Relaxed structures: Zn5S4Se

In Zn5S4Se, every Zn atom was replaced by Mg, Cd or Hg. Each began in the structure of Zn5S4Se, and the atoms and the lattice relaxed within its symmetry.

Hg5S4Se (R3m), relaxed in PBE (VASP):
{"group": "R3m", "cell": {"a": 4.28, "c": 52.501}, "sites": [["Hg", "3a", 0, 0, 0.2], ["Hg", "3a", 0, 0, 0.4025], ["Hg", "3a", 0, 0, 0.5989], ["Hg", "3a", 0, 0, 0.8011], ["Hg", "3a", 0, 0, 0.9978], ["S", "3a", 0, 0, 0.2495], ["S", "3a", 0, 0, 0.4516], ["S", "3a", 0, 0, 0.6485], ["S", "3a", 0, 0, 0.8506], ["Se", "3a", 0, 0, 0.0494]]}
